Computed properties of In4AsPSb2 (P222)

This crystal was derived from In2AsSb (P-4m2; itself made from InSb by substitution) by making a 3 + 3 superlattice of As and P (110) planes ({100} on the underlying cubic axes).

How was it computed?
PBEsol: plane-wave DFT (VASP), gave the structure
PET-MAD-S 1.6: machine-learned potential, relaxed for itself

Computing times, on virtual CPUs of a shared server
Method | k-points | One run
PBEsol (VASP) | 3×3×1 | 4.5 min on 4 CPUs
PET-MAD-S 1.6 | n/a | 1.3 s on 1 CPU
One run is the wall time to compute the 24-atom cell from scratch, at fixed geometry with those k-points, plus any analysis of its bands, orbitals and charges, which differs between methods.

The formation energy's elemental references include orthorhombic P.

What does the calculation predict?
Property | Method and value
Formation energy (eV/atom) | PBEsol gives −0.092, PET-MAD-S 1.6 gives −0.269
Volume per atom (Å³) | PBEsol gives 30.63, PET-MAD-S 1.6 gives 30.80
Bulk modulus (GPa) | PET-MAD-S 1.6 gives 51

It has no band gap in PBEsol.

What is known of its stability?
At 0 K, PET-MAD-S 1.6 finds no imaginary vibration at the zone centre.

Where are the atoms?
The crystal is orthorhombic (P222). Its primitive cell in POSCAR format:
In4AsPSb2
1.0
0 -6.2841 0
-6.2411 0 0
0 0 -18.7465
P As In Sb
3 3 12 6
Direct
0.5 0.5 0.996
0.5 0.5 0.6706
0.5 0 0.8333
0.5 0.5 0.3333
0.5 0 0.1627
0.5 0 0.504
0.7249 0.7519 0.9151
0.7327 0.752 0.2484
0.7287 0.7415 0.5881
0.7287 0.2585 0.0786
0.7327 0.248 0.4183
0.7249 0.2481 0.7516
0.2751 0.2481 0.9151
0.2673 0.248 0.2484
0.2713 0.2585 0.5881
0.2713 0.7415 0.0786
0.2673 0.752 0.4183
0.2751 0.7519 0.7516
0 0 0.9978
0 0 0.3333
0 0 0.6688
0 0.5 0.1644
0 0.5 0.5022
0 0.5 0.8333